Relaxed structures from a DFT study of Fe on B's site in BAs (F-43m)

They can include metastable forms and reference structures, such as a clean host or a free molecule. Learned potentials proposed many of the starting structures, and made any amorphous part.

A periodic cell (As27B26Fe, charge -1), relaxed in r2SCAN:
54
Lattice="-7.1767 0 7.1767 0 7.1767 7.1767 -7.1767 7.1767 0" pbc="T T T"
B -2.46 2.466 0.028
B -4.716 4.715 0.029
B -4.797 2.379 2.428
B -2.378 4.799 2.429
As -3.587 3.589 3.603
As -5.982 5.984 3.575
As -8.369 8.372 3.575
B -7.208 2.432 4.791
B -9.568 4.787 4.789
B -4.792 4.795 4.795
B -11.933 7.148 4.797
B -7.176 7.177 4.785
B -2.42 7.207 4.795
B -9.559 9.56 4.795
B -4.783 9.569 4.789
B -7.144 11.925 4.794
As -5.987 3.595 5.982
As -8.371 5.984 5.981
As -3.59 5.989 5.983
As -10.761 8.366 5.984
As -5.981 8.371 5.981
As -8.364 10.76 5.983
B -4.791 2.387 7.171
B -7.179 4.79 7.192
B -2.385 4.79 7.171
B -9.565 7.173 7.193
B -4.786 7.181 7.193
B -7.172 9.565 7.193
As -13.186 8.346 8.346
As -8.342 13.184 8.346
As -8.376 3.597 8.386
As -10.758 5.976 8.386
As -5.982 5.985 8.386
As -8.369 8.37 8.386
As -3.593 8.38 8.385
As -10.764 10.766 8.359
As -5.976 10.758 8.386
B -11.973 7.185 9.557
B -7.176 7.177 9.601
B -14.343 9.559 9.557
B -9.574 9.576 9.573
B -11.955 11.956 9.574
B -7.186 11.974 9.558
B -9.555 14.347 9.558
As -13.158 10.747 10.747
As -8.37 10.786 10.746
As -8.358 5.992 10.814
As -10.779 8.371 10.75
As -5.994 8.363 10.815
As -10.751 13.161 10.751
As -8.535 8.553 13.153
As -10.765 10.767 13.159
As -13 12.986 13.163
Fe -7.181 7.182 14.081

A periodic cell (As27B26Fe, charge -1, atomic moments summing to 1.7 μB), relaxed in r2SCAN:
54
Lattice="-7.1767 0 7.1767 0 7.1767 7.1767 -7.1767 7.1767 0" pbc="T T T"
B -7.179 4.769 2.421
B -9.58 7.175 2.419
B -4.772 7.181 2.419
B -7.173 9.587 2.421
As -3.588 3.589 3.585
As -5.977 5.978 3.592
As -8.375 8.377 3.592
B -9.571 4.783 4.788
B -4.782 4.785 4.797
B -7.176 7.178 4.789
B -9.57 9.571 4.798
As -5.987 3.583 5.978
As -8.373 5.981 5.98
As -3.579 5.99 5.979
As -10.772 8.366 5.979
As -5.98 8.374 5.98
As -8.365 10.773 5.978
B -4.792 2.387 7.18
B -7.177 4.783 7.182
B -9.572 7.176 7.183
B -4.78 7.179 7.183
B -7.175 9.573 7.183
B -9.559 11.969 7.18
As -8.374 3.581 8.367
As -10.776 5.98 8.367
As -5.979 5.981 8.372
As -8.373 8.374 8.372
As -3.577 8.375 8.367
As -10.764 10.766 8.369
As -5.979 10.774 8.368
As -13.126 8.412 8.476
As -8.402 13.121 8.475
B -9.565 4.79 9.567
B -7.176 7.178 9.574
B -9.569 9.57 9.574
B -4.787 9.565 9.567
B -11.96 11.962 9.574
As -8.371 5.983 10.77
As -10.766 8.369 10.762
As -5.982 8.372 10.769
As -13.162 10.764 10.762
As -8.367 10.768 10.761
As -10.763 13.163 10.762
B -9.591 7.198 11.937
B -7.195 9.596 11.935
B -14.333 11.937 11.936
B -11.938 14.335 11.937
B -11.959 9.573 11.965
As -8.457 8.471 13.072
As -13.071 13.063 13.072
As -10.765 10.766 13.165
Fe -7.176 7.178 14.321
B -9.587 9.592 14.332
B -11.942 11.941 14.332

A periodic cell (As27B26Fe, charge -1, atomic moments summing to 3.4 μB), relaxed in r2SCAN:
54
Lattice="-7.1767 0 7.1767 0 7.1767 7.1767 -7.1767 7.1767 0" pbc="T T T"
Fe -7.176 7.178 0.034
As -3.588 3.589 3.585
As -5.981 5.986 3.578
As -8.37 8.37 3.578
B -4.789 4.789 4.786
B -7.176 7.178 4.785
B -9.563 9.566 4.787
As -5.98 3.585 5.978
As -8.373 5.979 5.977
As -3.586 5.982 5.976
As -10.766 8.373 5.977
As -5.979 8.376 5.977
As -8.372 10.771 5.978
B -7.175 4.784 7.179
B -9.567 7.179 7.179
B -4.785 7.176 7.179
B -11.931 9.597 7.186
B -7.177 9.572 7.179
B -9.598 11.935 7.186
As -8.371 3.58 8.364
As -10.767 5.981 8.366
As -5.979 5.979 8.373
As -8.373 8.376 8.373
As -3.585 8.374 8.366
As -10.764 10.766 8.363
As -5.981 10.776 8.363
As -13.041 8.472 8.475
As -8.487 13.061 8.475
B -9.564 4.785 9.566
B -11.928 7.187 9.599
B -7.176 7.177 9.574
B -14.344 9.587 9.588
B -9.568 9.572 9.576
B -4.789 9.57 9.566
B -7.185 11.946 9.588
B -11.96 11.961 9.576
B -9.601 14.346 9.599
As -8.373 5.981 10.768
As -10.758 8.365 10.768
As -5.98 8.373 10.768
As -13.168 10.768 10.764
As -8.361 10.764 10.764
As -10.77 13.168 10.768
B -9.59 7.195 11.943
B -7.19 9.59 11.946
B -14.339 11.943 11.946
B -11.939 14.338 11.943
B -11.959 9.573 11.963
B -9.57 11.959 11.963
As -8.461 8.464 13.065
As -13.068 13.069 13.065
As -10.764 10.766 13.162
B -9.589 9.587 14.333
B -11.94 11.945 14.333

A periodic cell (As27B26Fe, charge +1), relaxed in r2SCAN:
54
Lattice="-7.1767 0 7.1767 0 7.1767 7.1767 -7.1767 7.1767 0" pbc="T T T"
Fe -7.176 7.178 0.083
B -2.416 0.025 2.41
B -4.783 2.396 2.388
B -0.016 2.42 2.411
B -7.158 4.758 2.41
B -4.759 7.154 2.411
As -3.587 3.589 3.582
As -5.986 5.984 3.59
As -8.367 8.371 3.589
B -4.779 0.023 4.774
B -7.161 2.398 4.774
B -2.389 2.392 4.779
B -9.568 4.785 4.789
B -4.786 4.786 4.779
B -0.014 4.781 4.774
B -7.176 7.178 4.786
B -2.396 7.157 4.775
B -4.784 9.57 4.789
As -5.985 3.6 5.973
As -8.372 5.982 5.976
As -3.599 5.985 5.974
As -10.753 8.37 5.973
As -5.98 8.373 5.976
As -8.367 10.756 5.973
B -4.761 2.417 7.141
B -2.414 4.762 7.141
B -7.176 4.79 7.177
B -9.565 7.177 7.176
B -4.787 7.179 7.177
B -7.176 9.566 7.176
As -8.374 3.594 8.361
As -10.758 5.978 8.361
As -5.982 5.985 8.367
As -8.37 8.37 8.368
As -3.593 8.378 8.361
As -10.765 10.766 8.387
As -5.979 10.76 8.36
As -13.057 8.474 8.462
As -8.472 13.057 8.462
B -9.569 4.784 9.565
B -4.791 4.792 9.57
B -7.176 7.177 9.567
B -9.561 9.563 9.57
As -8.372 5.98 10.753
As -10.755 8.379 10.774
As -5.981 8.376 10.752
As -13.152 10.775 10.774
As -8.376 10.757 10.773
As -10.774 13.152 10.774
As -8.422 8.425 13.106
As -13.106 13.107 13.106
As -10.765 10.766 13.153
B -9.583 9.585 14.349
B -11.946 11.948 14.35

A periodic cell (As27B26Fe, charge +1, atomic moments summing to 1.9 μB), relaxed in r2SCAN:
54
Lattice="-7.1767 0 7.1767 0 7.1767 7.1767 -7.1767 7.1767 0" pbc="T T T"
B -2.421 2.423 0.002
B -4.755 4.756 0.002
Fe -7.176 7.178 0.055
B -2.414 0.019 2.405
B -4.786 2.392 2.397
B -0.012 2.418 2.406
B -7.163 4.761 2.406
B -2.39 4.787 2.397
B -4.761 7.16 2.406
As -3.588 3.589 3.586
As -5.985 5.985 3.59
As -8.367 8.37 3.59
B -4.769 0.009 4.768
B -7.174 2.409 4.766
B -2.389 2.392 4.779
B -9.569 4.784 4.787
B -4.787 4.787 4.779
B -7.176 7.178 4.788
B -2.406 7.17 4.769
B -4.784 9.571 4.787
As -5.988 3.6 5.971
As -8.374 5.98 5.979
As -3.599 5.989 5.972
As -10.754 8.366 5.972
As -5.979 8.375 5.979
As -8.364 10.756 5.971
B -4.763 2.415 7.13
B -2.412 4.764 7.131
B -7.177 4.788 7.179
B -9.565 7.176 7.179
B -4.787 7.179 7.18
B -7.176 9.567 7.179
As -8.376 3.596 8.368
As -10.757 5.977 8.368
As -5.982 5.983 8.37
As -8.371 8.372 8.371
As -3.595 8.378 8.367
As -10.764 10.766 8.381
As -5.977 10.759 8.367
As -13.031 8.501 8.485
As -8.496 13.032 8.485
B -4.788 4.789 9.568
B -7.176 7.178 9.57
B -9.564 9.566 9.568
As -8.369 5.984 10.764
As -10.76 8.379 10.771
As -5.983 8.372 10.764
As -13.154 10.769 10.769
As -8.374 10.764 10.768
As -10.768 13.154 10.77
B -7.178 4.77 11.944
As -8.473 8.481 13.09
As -13.055 13.052 13.09
As -10.765 10.766 13.159

A periodic cell (As27B26Fe, charge +1, atomic moments summing to 3.5 μB), relaxed in r2SCAN:
54
Lattice="-7.1767 0 7.1767 0 7.1767 7.1767 -7.1767 7.1767 0" pbc="T T T"
Fe -7.176 7.178 0.037
B -2.419 0.02 2.418
B -4.783 2.396 2.389
B -0.013 2.423 2.419
B -7.162 4.756 2.418
B -2.393 4.783 2.389
B -4.756 7.16 2.418
As -3.588 3.589 3.587
As -5.98 5.981 3.599
As -8.372 8.374 3.6
B -4.763 0.01 4.754
B -2.393 2.396 4.787
B -9.569 4.784 4.786
B -4.783 4.783 4.787
B -7.176 7.177 4.788
As -5.989 3.594 5.976
As -8.373 5.981 5.98
As -3.593 5.99 5.975
As -10.759 8.365 5.975
As -5.979 8.374 5.98
As -8.363 10.761 5.976
B -4.775 2.403 7.138
B -2.4 4.777 7.138
B -7.178 4.788 7.178
B -9.566 7.176 7.178
B -4.786 7.179 7.178
B -7.175 9.567 7.178
As -8.374 3.591 8.365
As -10.761 5.978 8.366
As -5.982 5.984 8.37
As -8.37 8.371 8.371
As -3.591 8.377 8.366
As -10.764 10.766 8.386
As -5.979 10.764 8.365
As -13.031 8.5 8.53
As -8.497 13.033 8.529
B -4.79 4.792 9.568
B -7.176 7.178 9.568
B -9.562 9.564 9.568
As -8.373 5.979 10.757
As -10.757 8.374 10.772
As -5.979 8.376 10.757
As -13.158 10.772 10.771
As -8.371 10.761 10.77
As -10.771 13.158 10.771
B -7.179 4.766 11.931
B -9.588 7.17 11.931
B -7.173 9.59 11.93
B -11.96 9.571 11.962
As -8.475 8.48 13.05
As -13.052 13.053 13.05
As -10.765 10.766 13.161
B -9.591 9.593 14.345
B -11.938 11.939 14.345

A periodic cell (As27B26Fe, charge -3), relaxed in r2SCAN:
54
Lattice="-7.1767 0 7.1767 0 7.1767 7.1767 -7.1767 7.1767 0" pbc="T T T"
B -7.188 4.8 2.397
B -9.533 7.149 2.394
B -4.803 7.19 2.395
B -7.149 9.539 2.395
As -3.583 3.583 3.583
As -5.974 5.976 3.576
As -8.366 8.367 3.576
B -4.781 4.783 4.8
B -7.169 7.171 4.79
B -9.558 9.56 4.799
As -5.978 3.569 5.976
As -8.372 5.972 5.977
As -3.567 5.982 5.977
As -10.771 8.36 5.976
As -5.967 8.371 5.976
As -8.36 10.771 5.976
B -9.588 2.418 7.171
B -7.172 4.773 7.183
B -9.568 7.168 7.186
B -4.771 7.174 7.185
B -11.978 9.54 7.198
B -7.165 9.569 7.184
B -9.536 11.977 7.198
As -8.366 3.562 8.374
As -10.778 5.973 8.373
As -5.972 5.974 8.374
As -13.211 8.311 8.37
As -8.368 8.369 8.374
As -3.556 8.367 8.371
As -10.757 10.759 8.357
As -5.971 10.778 8.375
As -8.301 13.204 8.37
B -9.545 4.795 9.566
B -7.169 7.171 9.586
B -4.791 9.543 9.565
B -9.565 9.568 9.582
B -11.949 11.95 9.581
As -10.769 8.358 10.747
As -13.156 10.748 10.747
As -8.359 10.769 10.749
As -10.744 13.159 10.745
As -8.365 5.974 10.785
As -5.971 8.366 10.785
B -9.585 7.207 11.944
B -7.205 9.589 11.944
B -14.307 11.927 11.945
B -11.927 14.309 11.944
B -11.948 9.568 11.964
B -9.565 11.951 11.965
As -8.484 8.498 13.09
As -13.027 13.018 13.09
As -10.757 10.759 13.169
Fe -7.167 7.169 14.11
B -11.924 11.922 14.349

A periodic cell (As27B26Fe, charge -3, atomic moments summing to 1.9 μB), relaxed in r2SCAN:
54
Lattice="-7.1767 0 7.1767 0 7.1767 7.1767 -7.1767 7.1767 0" pbc="T T T"
As -3.588 3.589 3.589
As -5.988 5.991 3.571
As -8.363 8.365 3.571
B -4.793 4.795 4.796
B -7.176 7.178 4.796
B -9.559 9.561 4.796
As -5.984 3.577 5.986
As -8.374 5.979 5.983
As -3.573 5.984 5.985
As -10.778 8.371 5.985
As -5.978 8.376 5.983
As -8.369 10.779 5.986
B -7.176 4.782 7.187
B -9.574 7.178 7.186
B -4.778 7.178 7.186
B -11.95 9.582 7.223
B -7.176 9.573 7.186
B -9.579 11.95 7.223
As -8.364 3.569 8.373
As -10.786 5.988 8.374
As -5.977 5.98 8.381
As -13.152 8.383 8.388
As -8.375 8.376 8.381
As -3.566 8.367 8.374
As -10.765 10.766 8.361
As -5.988 10.786 8.373
As -8.376 13.148 8.388
B -9.56 4.794 9.567
B -11.964 7.215 9.582
B -7.176 7.178 9.591
B -14.315 9.566 9.581
B -9.574 9.576 9.588
B -4.792 9.561 9.567
B -11.955 11.957 9.588
B -7.213 11.966 9.581
B -9.565 14.316 9.582
As -8.371 5.982 10.789
As -10.772 8.362 10.763
As -5.981 8.373 10.789
As -13.169 10.759 10.763
As -8.36 10.774 10.763
As -10.757 13.17 10.763
B -9.597 7.212 11.95
B -11.951 9.579 11.968
B -7.209 9.6 11.955
B -14.319 11.933 11.955
B -9.577 11.953 11.968
B -11.932 14.32 11.95
As -8.474 8.481 13.087
As -13.056 13.053 13.089
As -10.764 10.766 13.177
Fe -7.177 7.179 14.21
B -9.582 9.588 14.337
B -11.947 11.944 14.336

A periodic cell (As27B26Fe, charge -2, atomic moments summing to 0.9 μB), relaxed in r2SCAN:
54
Lattice="-7.1767 0 7.1767 0 7.1767 7.1767 -7.1767 7.1767 0" pbc="T T T"
B -4.787 2.389 2.404
B -7.189 4.801 2.41
B -9.551 7.165 2.409
B -4.792 7.202 2.409
B -7.155 9.566 2.412
As -3.583 3.594 3.597
As -5.973 5.985 3.593
As -8.37 8.38 3.594
B -7.202 2.432 4.776
B -9.57 4.784 4.795
B -4.781 4.793 4.809
B -11.925 7.152 4.776
B -7.172 7.182 4.799
B -9.562 9.573 4.809
As -5.981 3.584 5.988
As -8.371 5.983 5.987
As -3.572 5.993 5.989
As -10.771 8.372 5.989
As -5.973 8.38 5.987
As -8.362 10.781 5.988
B -9.594 2.432 7.177
B -11.926 4.757 7.176
B -7.173 4.786 7.192
B -9.569 7.18 7.193
B -4.775 7.184 7.193
B -11.975 9.557 7.203
B -7.17 9.579 7.193
B -9.546 11.983 7.203
As -8.366 3.581 8.381
As -10.776 5.988 8.381
As -5.974 5.984 8.385
As -13.193 8.346 8.403
As -8.37 8.38 8.384
As -3.568 8.377 8.381
As -10.76 10.77 8.369
As -5.978 10.785 8.382
As -8.328 13.196 8.4
B -9.556 4.8 9.58
B -7.172 7.182 9.592
B -9.569 9.58 9.586
B -11.951 11.961 9.586
As -8.364 5.99 10.793
As -10.771 8.372 10.761
As -5.979 8.375 10.792
As -13.161 10.758 10.761
As -8.36 10.784 10.758
As -10.748 13.171 10.758
B -9.594 7.215 11.954
B -11.95 9.581 11.974
B -14.317 11.935 11.954
As -8.49 8.514 13.1
As -13.029 13.03 13.101
As -10.759 10.771 13.182
Fe -7.171 7.183 14.163

A periodic cell (As27B26Fe, charge -2, atomic moments summing to 2.5 μB), relaxed in r2SCAN:
54
Lattice="-7.1767 0 7.1767 0 7.1767 7.1767 -7.1767 7.1767 0" pbc="T T T"
As -3.588 3.589 3.583
As -5.983 5.985 3.573
As -8.369 8.371 3.573
B -9.572 4.782 4.789
B -4.789 4.791 4.79
B -7.176 7.178 4.784
B -9.563 9.564 4.79
As -5.981 3.58 5.979
As -8.373 5.981 5.979
As -3.578 5.983 5.979
As -10.774 8.373 5.979
As -5.98 8.374 5.98
As -8.371 10.776 5.979
B -7.175 4.781 7.181
B -9.573 7.179 7.181
B -4.779 7.177 7.182
B -11.94 9.593 7.204
B -7.177 9.575 7.182
B -9.589 11.94 7.204
As -8.369 3.574 8.368
As -10.779 5.985 8.368
As -5.979 5.98 8.373
As -13.094 8.44 8.44
As -8.373 8.375 8.373
As -3.573 8.37 8.368
As -10.764 10.766 8.361
As -5.983 10.781 8.368
As -8.435 13.092 8.44
B -9.563 4.791 9.564
B -11.947 7.202 9.591
B -7.176 7.178 9.577
B -14.329 9.584 9.59
B -9.57 9.572 9.579
B -4.789 9.564 9.564
B -7.2 11.948 9.59
B -11.959 11.96 9.579
B -9.582 14.33 9.591
As -8.371 5.983 10.775
As -10.764 8.363 10.765
As -5.981 8.373 10.775
As -13.168 10.767 10.765
As -8.361 10.765 10.765
As -10.765 13.169 10.765
B -9.589 7.206 11.946
B -7.203 9.591 11.948
B -14.325 11.941 11.948
B -11.94 14.326 11.946
B -11.957 9.574 11.966
As -8.445 8.45 13.082
As -13.084 13.082 13.082
As -10.764 10.766 13.168
Fe -7.176 7.178 14.346
B -9.582 9.584 14.328
B -11.947 11.948 14.328

A periodic cell (As27B26Fe, atomic moments summing to 2.6 μB), relaxed in r2SCAN:
54
Lattice="-7.1767 0 7.1767 0 7.1767 7.1767 -7.1767 7.1767 0" pbc="T T T"
B -2.419 0.011 2.423
B -0.008 2.41 2.415
B -7.168 4.769 2.414
B -4.756 7.168 2.423
As -3.588 3.589 3.587
As -5.977 5.98 3.596
As -8.375 8.376 3.596
B -9.569 4.784 4.786
B -4.783 4.783 4.793
B -7.176 7.178 4.788
B -9.57 9.572 4.793
As -5.988 3.587 5.977
As -8.372 5.98 5.979
As -3.588 5.991 5.976
As -10.764 8.364 5.976
As -5.98 8.375 5.979
As -8.364 10.768 5.977
B -4.781 2.393 7.159
B -7.177 4.785 7.181
B -2.394 4.787 7.159
B -9.566 7.176 7.181
B -4.786 7.179 7.181
B -7.176 9.57 7.181
As -8.374 3.585 8.365
As -10.764 5.978 8.367
As -5.981 5.982 8.373
As -8.371 8.373 8.373
As -3.588 8.377 8.366
As -10.764 10.766 8.377
As -5.978 10.77 8.365
As -13.07 8.446 8.506
As -8.459 13.087 8.505
B -9.565 4.785 9.568
B -4.787 4.787 9.571
B -7.176 7.178 9.573
B -9.566 9.569 9.571
B -4.787 9.57 9.568
As -8.372 5.982 10.765
As -10.762 8.372 10.766
As -5.98 8.373 10.765
As -13.161 10.765 10.763
As -8.367 10.767 10.763
As -10.767 13.16 10.766
B -9.593 7.187 11.933
B -7.183 9.594 11.934
B -14.345 11.939 11.934
B -11.936 14.345 11.933
B -11.96 9.572 11.963
As -8.476 8.484 13.061
As -13.052 13.049 13.061
As -10.764 10.766 13.161
Fe -7.176 7.179 14.346
B -9.595 9.595 14.339
B -11.934 11.937 14.339

A periodic cell (As64B63Fe, charge +1), relaxed in r2SCAN:
128
Lattice="-9.5689 0 9.5689 0 9.5689 9.5689 -9.5689 9.5689 0" pbc="T T T"
B -2.41 2.413 0.013
B -4.78 4.781 0.008
B -7.149 7.152 0.015
B -2.419 0.021 2.419
B -4.788 2.395 2.393
B -0.012 2.412 2.409
B -7.176 4.783 2.393
B -2.394 4.788 2.394
B -9.558 7.154 2.42
B -4.782 7.176 2.395
B -7.157 9.566 2.413
As -3.587 3.589 3.588
As -5.981 5.983 3.589
As -8.372 8.377 3.598
As -10.763 10.768 3.6
B -4.782 0.013 4.782
B -7.175 2.396 4.78
B -2.393 2.395 4.788
B -9.564 4.782 4.787
B -4.784 4.784 4.782
B -0.007 4.779 4.779
B -11.961 7.174 4.791
B -7.174 7.176 4.787
B -2.396 7.175 4.781
B -9.568 9.569 4.791
B -4.786 9.569 4.783
B -7.175 11.96 4.786
As -5.98 3.591 5.98
As -8.373 5.984 5.981
As -3.589 5.981 5.98
As -10.765 8.374 5.984
As -5.98 8.377 5.981
As -13.155 10.768 5.983
As -8.371 10.769 5.983
As -10.765 13.159 5.982
B -7.147 0.024 7.146
B -0.016 7.152 7.147
B -9.556 2.413 7.158
B -4.78 2.396 7.174
B -11.958 4.784 7.178
B -7.174 4.789 7.173
B -2.394 4.782 7.175
B -14.351 7.177 7.178
B -9.567 7.177 7.177
B -4.787 7.175 7.173
B -11.96 9.57 7.178
B -7.176 9.568 7.176
B -2.413 9.565 7.156
B -9.57 11.961 7.177
B -4.782 11.958 7.176
B -7.178 14.352 7.177
As -8.373 3.6 8.372
As -10.765 5.985 8.373
As -5.981 5.984 8.373
As -13.154 8.375 8.373
As -8.372 8.375 8.374
As -3.598 8.377 8.371
As -15.537 10.769 8.375
As -10.765 10.768 8.375
As -5.983 10.768 8.371
As -13.157 13.159 8.374
As -8.373 13.156 8.373
As -10.764 15.54 8.375
B -7.16 2.412 9.554
B -9.569 4.79 9.569
B -4.788 4.781 9.562
B -11.96 7.177 9.57
B -7.177 7.176 9.568
B -2.419 7.154 9.554
B -14.347 9.569 9.57
B -9.569 9.569 9.57
B -4.79 9.569 9.568
B -11.962 11.961 9.569
B -7.176 11.961 9.57
B -9.569 14.347 9.569
Fe -9.565 19.084 9.562
As -10.765 3.599 10.766
As -13.156 5.985 10.767
As -8.373 5.985 10.765
As -15.54 8.379 10.768
As -10.766 8.375 10.767
As -5.983 8.374 10.765
As -17.881 10.828 10.825
As -13.156 10.769 10.767
As -8.373 10.768 10.767
As -3.599 10.768 10.763
As -15.542 13.165 10.77
As -10.767 13.156 10.767
As -5.982 13.16 10.766
As -13.174 15.534 10.77
As -8.376 15.541 10.765
As -10.858 17.858 10.857
B -7.177 4.786 11.959
B -9.57 7.176 11.961
B -4.79 7.175 11.96
B -11.962 9.569 11.962
B -7.177 9.569 11.96
B -14.353 11.96 11.962
B -9.569 11.961 11.961
B -11.962 14.351 11.962
As -10.765 5.983 13.158
As -13.158 8.376 13.159
As -8.373 8.375 13.154
As -15.54 10.767 13.167
As -10.767 10.768 13.156
As -5.983 10.768 13.156
As -17.935 13.165 13.165
As -13.158 13.157 13.161
As -8.374 13.16 13.157
As -15.552 15.55 13.158
As -10.77 15.535 13.174
As -13.171 17.931 13.172
B -9.569 9.569 14.347
B -7.179 7.177 14.35
B -11.961 11.959 14.355
B -14.354 14.354 14.354
As -10.768 8.378 15.54
As -13.168 10.764 15.539
As -8.375 10.77 15.537
As -10.767 13.166 15.541
As -17.94 15.533 15.532
As -15.533 17.935 15.533
As -15.547 13.158 15.551
As -13.157 15.547 15.555
As -17.843 17.853 17.842
As -10.826 10.829 17.88
As -13.165 13.166 17.937
As -15.533 15.534 17.939

A periodic cell (As64B63Fe, charge -1, atomic moments summing to 1.7 μB), relaxed in r2SCAN:
128
Lattice="-9.5689 0 9.5689 0 9.5689 9.5689 -9.5689 9.5689 0" pbc="T T T"
As -3.585 3.586 3.584
As -5.982 5.979 3.585
As -8.369 8.376 3.581
As -10.756 10.768 3.579
B -4.787 4.78 4.783
B -7.18 7.179 4.782
B -9.567 9.569 4.779
B -11.96 11.953 4.78
As -5.986 3.583 5.982
As -8.372 5.978 5.978
As -3.587 5.978 5.978
As -10.763 8.374 5.975
As -5.978 8.371 5.978
As -13.163 10.763 5.978
As -8.371 10.764 5.976
As -10.766 13.155 5.973
B -9.56 16.699 7.138
B -7.183 4.78 7.182
B -9.569 7.177 7.173
B -4.781 7.179 7.179
B -11.964 9.568 7.173
B -7.175 9.569 7.174
B -14.364 11.951 7.182
B -9.569 11.96 7.172
B -11.963 14.344 7.175
B -7.177 14.35 7.172
As -8.382 3.58 8.376
As -10.766 5.981 8.371
As -5.978 5.979 8.37
As -13.162 8.373 8.371
As -8.371 8.372 8.37
As -3.576 8.377 8.367
As -15.569 10.758 8.381
As -10.765 10.764 8.369
As -5.976 10.764 8.37
As -13.164 13.154 8.371
As -8.374 13.154 8.371
As -10.765 15.541 8.363
Fe -9.54 0.056 9.534
B -9.571 4.785 9.568
B -11.964 7.177 9.567
B -7.174 7.176 9.567
B -14.362 9.566 9.569
B -9.569 9.568 9.567
B -4.776 9.569 9.564
B -16.728 11.987 9.588
B -11.964 11.958 9.567
B -7.174 11.96 9.566
B -14.349 14.358 9.572
B -9.569 14.351 9.566
B -11.965 16.728 9.568
B -7.151 16.704 9.552
As -10.762 3.583 10.76
As -13.162 5.979 10.763
As -8.372 5.981 10.763
As -15.565 8.374 10.761
As -10.767 8.372 10.764
As -5.975 8.376 10.759
As -13.163 10.763 10.762
As -8.371 10.764 10.763
As -3.574 10.766 10.752
As -15.536 13.173 10.762
As -10.764 13.154 10.76
As -5.975 13.154 10.763
As -13.158 15.545 10.755
As -8.367 15.542 10.763
As -10.788 17.875 10.799
As -17.866 10.853 10.885
B -11.957 4.785 11.954
B -7.173 4.791 11.963
B -14.359 7.181 11.953
B -9.569 7.176 11.961
B -4.778 7.179 11.955
B -16.711 9.59 11.998
B -11.965 9.568 11.959
B -7.174 9.567 11.96
B -19.121 12.009 12.003
B -14.352 11.965 11.961
B -9.569 11.96 11.96
B -4.779 11.953 11.955
B -7.177 14.345 11.958
B -11.958 14.356 11.955
B -9.57 16.723 11.973
B -11.956 19.133 11.958
As -10.766 5.979 13.157
As -13.162 8.371 13.156
As -8.374 8.373 13.157
As -15.53 10.764 13.175
As -10.764 10.762 13.155
As -5.978 10.763 13.158
As -17.942 13.183 13.177
As -13.154 13.161 13.15
As -8.372 13.154 13.16
As -10.759 15.542 13.16
As -15.545 15.556 13.153
As -13.157 17.947 13.154
B -11.962 11.964 14.346
B -14.353 14.355 14.348
B -9.573 14.359 14.345
B -11.959 16.747 14.346
B -14.352 19.132 14.349
B -9.565 4.786 14.353
B -11.959 7.18 14.352
B -7.178 7.174 14.35
B -14.354 9.574 14.351
B -9.572 9.566 14.355
B -16.742 11.966 14.353
B -7.183 11.95 14.358
As -13.176 10.764 15.524
As -15.548 13.158 15.548
As -10.765 13.178 15.528
As -17.946 15.528 15.528
As -13.158 15.555 15.542
As -15.546 17.941 15.542
As -10.765 8.373 15.555
As -8.385 10.759 15.56
B -11.998 9.59 16.703
B -14.353 11.964 16.739
B -9.591 11.994 16.713
B -11.965 14.361 16.738
B -14.355 16.744 16.742
B -16.746 19.121 16.739
As -10.876 10.855 17.847
As -13.177 13.18 17.939
As -15.535 15.531 17.941
As -17.896 17.816 17.879
B -11.996 12.004 19.114
B -14.356 14.355 19.129
